Relaxed structures: NbSn2S6

In NbSn2S6, one S atom in 24 (site 3 of 3) was replaced by P or As. All runs used one cell of 36 atoms, in which the atoms and the lattice relaxed.

NbSn2S6 (P-3m1), relaxed in r2SCAN+D3(BJ) (VASP):
{"group": "P-3m1", "cell": {"a": 3.568, "c": 17.705}, "sites": [["Nb", "1b", 0, 0, 0.5], ["S", "2d", "1/3", "2/3", 0.2552], ["S", "2d", "1/3", "2/3", 0.5813], ["S", "2d", "1/3", "2/3", 0.9136], ["Sn", "2c", 0, 0, 0.1708]]}

P substituting for S (site 3 of 3) in NbSn2S6 (P-3m1), 1 in 24, relaxed in r2SCAN+D3(BJ) (VASP):
{"group": "P3m1", "cell": {"a": 7.147, "c": 17.638}, "sites": [["Nb", "1c", "2/3", "1/3", 0.4953], ["Nb", "3d", 0.1602, 0.3205, 0.4994], ["P", "1a", 0, 0, 0.4161], ["S", "1a", 0, 0, 0.0872], ["S", "1a", 0, 0, 0.7449], ["S", "1b", "1/3", "2/3", 0.2563], ["S", "1b", "1/3", "2/3", 0.5788], ["S", "1b", "1/3", "2/3", 0.9141], ["S", "3d", 0, 0.5, 0.745], ["S", "3d", 0, 0.5, 0.0872], ["S", "3d", 0.0001, 0.5001, 0.4179], ["S", "3d", 0.3327, 0.1664, 0.2565], ["S", "3d", 0.3333, 0.1666, 0.9141], ["S", "3d", 0.3359, 0.1679, 0.5807], ["Sn", "1c", "2/3", "1/3", 0.1718], ["Sn", "1c", "2/3", "1/3", 0.8295], ["Sn", "3d", 0.1667, 0.3333, 0.1717], ["Sn", "3d", 0.1667, 0.3334, 0.8295]]}

P substituting for S (site 3 of 3) in NbSn2S6 (P-3m1), 1 in 24, relaxed in PBE+D3(BJ) (VASP):
{"group": "P3m1", "cell": {"a": 7.124, "c": 17.202}, "sites": [["Nb", "1c", "2/3", "1/3", 0.4955], ["Nb", "3d", 0.1605, 0.321, 0.4985], ["P", "1a", 0, 0, 0.4114], ["S", "1a", 0, 0, 0.0852], ["S", "1a", 0, 0, 0.7405], ["S", "1b", "1/3", "2/3", 0.2612], ["S", "1b", "1/3", "2/3", 0.5805], ["S", "1b", "1/3", "2/3", 0.9167], ["S", "3d", 0.0001, 0.5, 0.7405], ["S", "3d", 0.3317, 0.1658, 0.2618], ["S", "3d", 0.3333, 0.1667, 0.9166], ["S", "3d", 0.3352, 0.1676, 0.5829], ["S", "3d", 0.5001, 0.0002, 0.0854], ["S", "3d", 0.5002, 0.0003, 0.4148], ["Sn", "1c", "2/3", "1/3", 0.1738], ["Sn", "1c", "2/3", "1/3", 0.8285], ["Sn", "3d", 0.1666, 0.3333, 0.1732], ["Sn", "3d", 0.1667, 0.3334, 0.8286]]}

As substituting for S (site 3 of 3) in NbSn2S6 (P-3m1), 1 in 24, relaxed in r2SCAN+D3(BJ) (VASP):
{"group": "P3m1", "cell": {"a": 7.15, "c": 17.684}, "sites": [["As", "1a", 0, 0, 0.4091], ["Nb", "1c", "2/3", "1/3", 0.4978], ["Nb", "3d", 0.1635, 0.327, 0.5007], ["S", "1a", 0, 0, 0.0871], ["S", "1a", 0, 0, 0.7453], ["S", "1b", "1/3", "2/3", 0.2557], ["S", "1b", "1/3", "2/3", 0.5809], ["S", "1b", "1/3", "2/3", 0.9139], ["S", "3d", 0.0012, 0.5006, 0.0867], ["S", "3d", 0.3333, 0.1666, 0.9139], ["S", "3d", 0.3339, 0.1669, 0.5813], ["S", "3d", 0.3341, 0.1671, 0.2555], ["S", "3d", 0.5, 0, 0.7453], ["S", "3d", 0.5005, 0.0011, 0.4192], ["Sn", "1c", "2/3", "1/3", 0.1703], ["Sn", "1c", "2/3", "1/3", 0.8296], ["Sn", "3d", 0.1667, 0.3334, 0.8296], ["Sn", "3d", 0.1667, 0.3335, 0.1713]]}

As substituting for S (site 3 of 3) in NbSn2S6 (P-3m1), 1 in 24, relaxed in PBE+D3(BJ) (VASP):
{"group": "P3m1", "cell": {"a": 7.127, "c": 17.24}, "sites": [["As", "1a", 0, 0, 0.4042], ["Nb", "1c", "2/3", "1/3", 0.4979], ["Nb", "3d", 0.1641, 0.3282, 0.4999], ["S", "1a", 0, 0, 0.0852], ["S", "1a", 0, 0, 0.7409], ["S", "1b", "1/3", "2/3", 0.2607], ["S", "1b", "1/3", "2/3", 0.5827], ["S", "1b", "1/3", "2/3", 0.9166], ["S", "3d", 0.0015, 0.5007, 0.0847], ["S", "3d", 0.3332, 0.1666, 0.9166], ["S", "3d", 0.3334, 0.1667, 0.5833], ["S", "3d", 0.3337, 0.1669, 0.2608], ["S", "3d", 0.5, 0.0001, 0.7409], ["S", "3d", 0.5008, 0.0015, 0.4159], ["Sn", "1c", "2/3", "1/3", 0.1717], ["Sn", "1c", "2/3", "1/3", 0.8288], ["Sn", "3d", 0.1667, 0.3334, 0.8287], ["Sn", "3d", 0.1667, 0.3335, 0.1729]]}
